Relaxed structures: Al5GaP5As

Shear strain was applied to Al5GaP5As between [001] and [010]. The strain is the decrease of the right angle between them, in hundredths of a radian. Indices refer to the conventional cell of the ordered crystal (Pmm2). On the tetragonal axes of the simpler crystal in which P and As aren't told apart, [001] is of the type <001> and [010] is of the type <100>. Only the atoms relaxed in the strained cells.

Al5GaP5As (Pmm2), relaxed in HSE06:
{"group": "Pmm2", "cell": {"a": 3.896, "b": 3.897, "c": 16.511}, "sites": [["Al", "1a", 0, 0, 0.0009], ["Al", "1a", 0, 0, 0.3303], ["Al", "1a", 0, 0, 0.6717], ["Al", "1d", 0.5, 0.5, 0.1656], ["Al", "1d", 0.5, 0.5, 0.4952], ["As", "1c", 0.5, 0, 0.5834], ["Ga", "1d", 0.5, 0.5, 0.8364], ["P", "1b", 0, 0.5, 0.0832], ["P", "1b", 0, 0.5, 0.4127], ["P", "1b", 0, 0.5, 0.7538], ["P", "1c", 0.5, 0, 0.2479], ["P", "1c", 0.5, 0, 0.9189]]}

Al5GaP5As (Pmm2), +2.25% shear strain between [001] and [010], relaxed in HSE06:
{"group": "Pm", "cell": {"a": 3.897, "b": 3.896, "c": 16.512, "beta": 91.29}, "sites": [["Al", "1a", 0.0016, 0, 0.6697], ["Al", "1a", 0.0019, 0, 0.9991], ["Al", "1a", 0.0041, 0, 0.3284], ["Al", "1b", 0.5016, 0.5, 0.5048], ["Al", "1b", 0.5019, 0.5, 0.8344], ["As", "1b", 0.9968, 0.5, 0.4165], ["Ga", "1b", 0.5026, 0.5, 0.1636], ["P", "1a", 0.4971, 0, 0.5873], ["P", "1a", 0.4974, 0, 0.9168], ["P", "1a", 0.4997, 0, 0.2462], ["P", "1b", 0.9973, 0.5, 0.752], ["P", "1b", 0.9981, 0.5, 0.0811]]}

Al5GaP5As (Pmm2), +2.25% shear strain between [001] and [010], relaxed in PBEsol:
{"group": "Pm", "cell": {"a": 3.891, "b": 3.891, "c": 16.479, "beta": 91.29}, "sites": [["Al", "1a", 0.0016, 0, 0.6698], ["Al", "1a", 0.0019, 0, 0.9995], ["Al", "1a", 0.0048, 0, 0.3279], ["Al", "1b", 0.5016, 0.5, 0.5047], ["Al", "1b", 0.5019, 0.5, 0.8347], ["As", "1b", 0.9965, 0.5, 0.4162], ["Ga", "1b", 0.5027, 0.5, 0.1636], ["P", "1a", 0.4969, 0, 0.5872], ["P", "1a", 0.4971, 0, 0.9171], ["P", "1a", 0.5001, 0, 0.2457], ["P", "1b", 0.9971, 0.5, 0.7522], ["P", "1b", 0.9979, 0.5, 0.0816]]}

Al5GaP5As (Pmm2), +2.25% shear strain between [001] and [010], relaxed in r2SCAN:
{"group": "Pm", "cell": {"a": 3.896, "b": 3.896, "c": 16.509, "beta": 91.29}, "sites": [["Al", "1a", 0.0016, 0, 0.6696], ["Al", "1a", 0.002, 0, 0.9995], ["Al", "1a", 0.0041, 0, 0.3283], ["Al", "1b", 0.5016, 0.5, 0.5045], ["Al", "1b", 0.5018, 0.5, 0.8346], ["As", "1b", 0.9967, 0.5, 0.4163], ["Ga", "1b", 0.5025, 0.5, 0.1637], ["P", "1a", 0.4971, 0, 0.587], ["P", "1a", 0.4974, 0, 0.917], ["P", "1a", 0.4997, 0, 0.2461], ["P", "1b", 0.9973, 0.5, 0.752], ["P", "1b", 0.9981, 0.5, 0.0815]]}

Al5GaP5As (Pmm2), +4.5% shear strain between [001] and [010], relaxed in HSE06:
{"group": "Pm", "cell": {"a": 3.898, "b": 3.896, "c": 16.515, "beta": 92.58}, "sites": [["Al", "1a", 0.0032, 0, 0.6698], ["Al", "1a", 0.0039, 0, 0.9992], ["Al", "1a", 0.0082, 0, 0.3284], ["Al", "1b", 0.5032, 0.5, 0.5049], ["Al", "1b", 0.5037, 0.5, 0.8345], ["As", "1b", 0.9935, 0.5, 0.4165], ["Ga", "1b", 0.5052, 0.5, 0.1637], ["P", "1a", 0.4942, 0, 0.5872], ["P", "1a", 0.4948, 0, 0.9167], ["P", "1a", 0.4993, 0, 0.2462], ["P", "1b", 0.9946, 0.5, 0.752], ["P", "1b", 0.9962, 0.5, 0.081]]}

Al5GaP5As (Pmm2), +4.5% shear strain between [001] and [010], relaxed in PBEsol:
{"group": "Pm", "cell": {"a": 3.892, "b": 3.891, "c": 16.482, "beta": 92.58}, "sites": [["Al", "1a", 0.0032, 0, 0.6698], ["Al", "1a", 0.0039, 0, 0.9995], ["Al", "1a", 0.0096, 0, 0.328], ["Al", "1b", 0.5031, 0.5, 0.5047], ["Al", "1b", 0.5038, 0.5, 0.8347], ["As", "1b", 0.9929, 0.5, 0.4161], ["Ga", "1b", 0.5053, 0.5, 0.1636], ["P", "1a", 0.4937, 0, 0.5872], ["P", "1a", 0.4942, 0, 0.917], ["P", "1a", 0.5003, 0, 0.2457], ["P", "1b", 0.9942, 0.5, 0.7521], ["P", "1b", 0.9958, 0.5, 0.0815]]}

Al5GaP5As (Pmm2), +4.5% shear strain between [001] and [010], relaxed in r2SCAN:
{"group": "Pm", "cell": {"a": 3.897, "b": 3.896, "c": 16.512, "beta": 92.58}, "sites": [["Al", "1a", 0.0032, 0, 0.6697], ["Al", "1a", 0.0039, 0, 0.9995], ["Al", "1a", 0.0081, 0, 0.3283], ["Al", "1b", 0.5032, 0.5, 0.5045], ["Al", "1b", 0.5037, 0.5, 0.8346], ["As", "1b", 0.9935, 0.5, 0.4162], ["Ga", "1b", 0.505, 0.5, 0.1638], ["P", "1a", 0.4943, 0, 0.587], ["P", "1a", 0.4949, 0, 0.9169], ["P", "1a", 0.4994, 0, 0.246], ["P", "1b", 0.9947, 0.5, 0.752], ["P", "1b", 0.9962, 0.5, 0.0814]]}

Al5GaP5As (Pmm2), +6.75% shear strain between [001] and [010], relaxed in HSE06:
{"group": "Pm", "cell": {"a": 3.899, "b": 3.896, "c": 16.52, "beta": 93.87}, "sites": [["Al", "1a", 0.0048, 0, 0.6699], ["Al", "1a", 0.0059, 0, 0.9992], ["Al", "1a", 0.0123, 0, 0.3286], ["Al", "1b", 0.5048, 0.5, 0.505], ["Al", "1b", 0.5055, 0.5, 0.8346], ["As", "1b", 0.9902, 0.5, 0.4163], ["Ga", "1b", 0.5079, 0.5, 0.1637], ["P", "1a", 0.4912, 0, 0.5871], ["P", "1a", 0.4922, 0, 0.9166], ["P", "1a", 0.4991, 0, 0.2461], ["P", "1b", 0.9919, 0.5, 0.7519], ["P", "1b", 0.9943, 0.5, 0.0809]]}

Al5GaP5As (Pmm2), +6.75% shear strain between [001] and [010], relaxed in PBEsol:
{"group": "Pm", "cell": {"a": 3.893, "b": 3.891, "c": 16.487, "beta": 93.87}, "sites": [["Al", "1a", 0.0048, 0, 0.6699], ["Al", "1a", 0.0058, 0, 0.9996], ["Al", "1a", 0.0145, 0, 0.3282], ["Al", "1b", 0.5046, 0.5, 0.5048], ["Al", "1b", 0.5057, 0.5, 0.8348], ["As", "1b", 0.9893, 0.5, 0.416], ["Ga", "1b", 0.508, 0.5, 0.1637], ["P", "1a", 0.4905, 0, 0.5871], ["P", "1a", 0.4913, 0, 0.9169], ["P", "1a", 0.5005, 0, 0.2456], ["P", "1b", 0.9912, 0.5, 0.752], ["P", "1b", 0.9938, 0.5, 0.0814]]}

Al5GaP5As (Pmm2), +6.75% shear strain between [001] and [010], relaxed in r2SCAN:
{"group": "Pm", "cell": {"a": 3.898, "b": 3.896, "c": 16.517, "beta": 93.87}, "sites": [["Al", "1a", 0.0047, 0, 0.6698], ["Al", "1a", 0.0059, 0, 0.9995], ["Al", "1a", 0.0121, 0, 0.3285], ["Al", "1b", 0.5047, 0.5, 0.5046], ["Al", "1b", 0.5055, 0.5, 0.8347], ["As", "1b", 0.9903, 0.5, 0.4161], ["Ga", "1b", 0.5076, 0.5, 0.1639], ["P", "1a", 0.4913, 0, 0.5869], ["P", "1a", 0.4923, 0, 0.9169], ["P", "1a", 0.4991, 0, 0.246], ["P", "1b", 0.992, 0.5, 0.7519], ["P", "1b", 0.9944, 0.5, 0.0813]]}
